Relaxed structures: ZnBi2O4

In ZnBi2O4, one Bi atom in 8 was replaced by Ge or Pb. All runs used one cell of 28 atoms, in which the atoms and the lattice relaxed.

ZnBi2O4 (C2/m), relaxed in r2SCAN:
{"group": "C2/m", "cell": {"a": 10.321, "b": 3.416, "c": 6.657, "beta": 116.1}, "sites": [["Bi", "4i", 0.2024, 0, 0.2278], ["O", "4i", 0.124, 0.5, 0.4425], ["O", "4i", 0.1691, 0, 0.7997], ["Zn", "2c", 0, 0, 0.5]]}

Ge substituting for Bi in ZnBi2O4 (C2/m), 1 in 8, spin-polarized, relaxed in r2SCAN:
28
Lattice="-6.7684 0.046 0.0327 3.3769 -4.557 4.8473 -3.305 8.3258 4.7435" pbc="T T T"
O -5.205 2.206 2.201
O -1.513 2.18 2.183
Zn -4.954 4.211 2.405
Zn -1.734 4.19 2.39
O 0.01 -0.261 2.498
O -3.374 -0.371 2.601
Zn -3.388 -2.362 2.672
O -3.336 4.375 3.826
O -1.562 -2.061 3.887
O 1.571 -2.082 3.872
Bi -5.067 0.119 3.891
Bi -1.663 0.096 3.875
O -6.72 4.396 3.868
Bi -3.321 6.565 3.93
Bi -6.705 6.515 3.996
Bi 0.008 -2.696 5.468
Bi -1.645 3.653 5.647
O -3.361 -0.559 5.73
Bi -5.019 3.676 5.664
O -8.415 5.836 5.72
O -4.988 5.812 5.703
O 0.024 -0.602 5.786
Ge -3.371 -2.344 6.073
O -3.323 4.035 7.02
O -6.707 4.051 7.059
Zn -3.309 6.063 7.062
O -1.637 1.637 7.411
O -5.038 1.66 7.427

Ge substituting for Bi in ZnBi2O4 (C2/m), 1 in 8, spin-polarized, relaxed in PBEsol:
28
Lattice="-6.7561 0.0459 0.0326 3.371 -4.488 4.7847 -3.2991 8.2778 4.7554" pbc="T T T"
O -5.193 2.19 2.184
O -1.513 2.165 2.166
Zn -4.954 4.184 2.411
Zn -1.722 4.162 2.396
O -3.368 -0.308 2.549
O 0.01 -0.259 2.464
Zn -3.381 -2.313 2.625
O -3.33 4.335 3.831
O 1.618 -2.057 3.853
O -1.608 -2.035 3.869
Bi -1.656 0.137 3.857
Bi -5.061 0.16 3.874
O -6.708 4.355 3.877
Bi -3.315 6.543 3.947
Bi -6.693 6.495 4.017
Bi 0.008 -2.671 5.452
Bi -1.642 3.631 5.624
Bi -5.01 3.654 5.64
O -3.354 -0.48 5.672
O 0.024 -0.549 5.724
O -8.391 5.831 5.712
O -4.988 5.808 5.695
Ge -3.365 -2.299 5.932
O -6.695 4.041 7.047
O -3.317 4.038 7.02
Zn -3.303 6.04 7.065
O -1.638 1.669 7.348
O -5.025 1.692 7.365

Pb substituting for Bi in ZnBi2O4 (C2/m), 1 in 8, relaxed in r2SCAN (doubtful: the cell's symmetry or starting geometry may have kept it from a lower structure):
28
Lattice="-6.8386 0.0464 0.033 3.4125 -4.4847 4.8494 -3.3406 8.2264 4.7792" pbc="T T T"
O -5.059 2.19 2.286
O -1.728 2.167 2.27
Zn -0.003 -2.257 2.464
Zn -3.423 -2.225 2.472
O 0.01 -0.299 2.558
O -3.408 -0.234 2.624
O -1.713 -2.053 3.89
O 1.722 -2.076 3.873
O -3.371 4.349 3.878
O -6.791 4.358 3.875
Bi -3.356 6.486 3.948
Bi -5.102 0.117 4.023
Bi -1.697 0.094 4.006
Bi -6.776 6.5 3.966
Bi -1.659 3.642 5.638
Pb -3.41 -2.705 5.75
O 0.024 -0.561 5.743
O -3.395 -0.454 5.744
Bi -5.076 3.666 5.654
O -8.475 5.827 5.737
O -5.069 5.803 5.72
Bi 0.009 -2.722 5.787
O -6.778 4.03 7.029
O -3.358 4.02 7.021
Zn -1.695 -0.328 7.248
Zn -5.078 -0.305 7.265
O -1.658 1.646 7.433
O -5.086 1.67 7.45

Pb substituting for Bi in ZnBi2O4 (C2/m), 1 in 8, relaxed in PBEsol (doubtful: the cell's symmetry or starting geometry may have kept it from a lower structure):
28
Lattice="-6.8366 0.0464 0.033 3.4117 -4.4169 4.7969 -3.3398 8.1793 4.7989" pbc="T T T"
O -5.059 2.176 2.296
O -1.726 2.153 2.28
O 0.01 -0.271 2.518
O -3.408 -0.22 2.592
O 1.712 -2.053 3.852
O -1.702 -2.03 3.869
O -6.789 4.321 3.893
O -3.37 4.31 3.894
Bi -1.695 0.136 3.984
Bi -5.101 0.16 4
Bi -6.774 6.481 3.988
Bi -3.355 6.464 3.978
Bi -5.074 3.645 5.637
Bi -1.659 3.622 5.621
Pb -3.409 -2.655 5.693
Bi 0.009 -2.673 5.716
O 0.024 -0.498 5.699
O -3.394 -0.395 5.702
O -8.48 5.823 5.736
O -5.06 5.8 5.719
O -6.776 4.028 7.028
O -3.357 4.009 7.023
Zn -5.079 -0.261 7.222
Zn -1.692 -0.284 7.206
Zn -6.761 5.985 7.242
Zn -3.343 5.955 7.23
O -5.084 1.701 7.408
O -1.659 1.678 7.391
